Computed properties of NaSbTe2 (R3m)

The starting structure is a calculated one from the Alexandria database (agm003612848).

Structure relaxed by r2SCAN in the program VASP. Also run on that structure: the hybrid HSE06 (VASP).

Computing times, on virtual CPUs of a shared AMD EPYC server
Method | k-points | One run
r2SCAN (VASP) | 8×8×8 | not given
MS2 (GPAW) | 8×8×8 | 18 min on 2 CPUs
OFR2 (VASP) | 8×8×8 | not given
Hartree-Fock (VASP) | 4×4×4 | not given
HSE06 (VASP) | 4×4×4 | not given
One run is the wall time to compute the 4-atom cell from scratch, at fixed geometry with those k-points, plus any analysis of its bands, orbitals and charges, which differs between methods.

Spin-orbit coupling is left out of the properties listed below, though the crystal holds Sb and Te. For the thermal conductivity, force constants were fitted to randomly displaced supercells, with k-meshes of their own, for the phonons' Boltzmann equation with three-phonon, four-phonon and isotope scattering. The crystal is perfect, ordered and at its 0 K volume, and conduction and scattering by electrons are left out. With r2SCAN or PBEsol, half of about 90 measured crystals came within a fifth and nine in ten within a factor of 2, not counting the softest and most anharmonic, for which no value is given. Heat that tunnels between modes is added, by Wigner's formula. Where no program gave Born charges under r2SCAN, PBEsol's were used, which in eleven tests changed a value by up to 4%.

The crystal is trigonal (R3m). Its primitive cell in JSON:
{"lattice_angstrom": [[2.1846, 3.7838, 0.0], [-2.1846, 3.7838, 0.0], [0.0, -2.5226, 7.8178]], "species": ["Na", "Sb", "Te", "Te"], "fractional": [[0.0001, 0.0001, 0.0004], [0.8321, 0.8321, 0.4963], [0.423, 0.423, 0.2689], [0.2413, 0.2413, 0.724]]}

At 0 K, PBEsol in the program VASP finds no imaginary vibration at the zone centre.

Band gap (eV): r2SCAN gives 0.73, HSE06 gives 0.88
Formation energy (eV/atom): r2SCAN gives −0.518
Volume per atom (Å³): r2SCAN gives 32.31
Mean lattice thermal conductivity at 300 K (W/(m K)): r2SCAN gives 0.983

In r2SCAN the gap is indirect; the valence edge is mainly Te p; the conduction edge is mainly Sb p and Te s. Hartree-Fock typically makes a semiconductor's gap 5.9 eV too wide. Hartree-Fock in the program VASP disagrees on the band gap, giving 5.45 eV. All-electron PBEsol in the program FLEUR disagrees on the band gap, giving 0.42 eV.

A sample of this composition has been made, with a cell that fits Fm-3m (Eisenmann et al., 1979).